Crystal record: NbSi2CGe2 (Imm2)

NbSi2CGe2 was built from SnSi2CGe2 (Imm2; itself made from SiGe by substitution) by replacing Sn by Nb.

How was it computed?
Quantum ESPRESSO relaxed the cell in PBEsol, with GBRV 1.5 ultrasoft PBEsol pseudopotentials, cutoffs of 60 Ry for the orbitals and 480 Ry for the density, and Gaussian smearing of 0.1 eV. A copy was also relaxed with the machine-learned potential PET-OMat-S.

Computing times, on virtual CPUs of a shared server
Method | k-points | One run
PBEsol (Quantum ESPRESSO) | 10×10×10 | 2.6 min on 8 CPUs
PET-OMat-S | n/a | under 1 s on 1 CPU
One run is the wall time to compute the 6-atom cell from scratch, at fixed geometry with those k-points, plus any analysis of its bands, orbitals and charges, which differs between methods.

The cell's proportions changed by 26% as it relaxed. The density of states is a broadened average over interpolated bands, and can be 20% or more from the value at the Fermi level itself. The formation energy's elemental references include diamond-cubic C.

Where are the atoms?
The crystal is orthorhombic (Imm2). Its primitive cell in POSCAR format:
NbSi2CGe2
1.0
0 -3.0774 0
-3.8546 0 0
1.9273 -1.5387 -8.8556
C Si Ge Nb
1 2 2 1
Direct
0.9134 0.5866 0.1733
0.3574 0.6426 0.2852
0.6635 0.3365 0.673
0.2712 0.2288 0.4576
0.5839 0.9161 0.8321
0.9606 0.0394 0.0787

What is known of its stability?
At 0 K, PET-OMat-S finds it unstable, with imaginary vibration in a supercell of 48 atoms (down to 79i cm⁻¹). In PBEsol it is unstable against its elements.

What does the calculation predict?
Formation energy (eV/atom): PBEsol gives 0.245, PET-OMat-S gives 0.271
Volume per atom (Å³): PBEsol gives 17.51, PET-OMat-S gives 17.94
Bulk modulus (GPa): PET-OMat-S gives 100
Density of states at E_F (states/eV per atom): PBEsol gives 0.38

It has no band gap in PBEsol.